Relaxed structures: Cs2NaLaCl6

In Cs2NaLaCl6, every La atom was replaced by Al, Y or Lu. Each began in the structure of Cs2NaLaCl6, and the atoms and the lattice relaxed within its symmetry.

Cs2NaLuCl6 (Fm-3m), relaxed in PBEsol (VASP):
{"group": "Fm-3m", "cell": {"a": 10.575}, "sites": [["Cl", "24e", 0, 0, 0.2421], ["Cs", "8c", 0.25, 0.25, 0.25], ["Lu", "4a", 0, 0, 0], ["Na", "4b", 0, 0, 0.5]]}
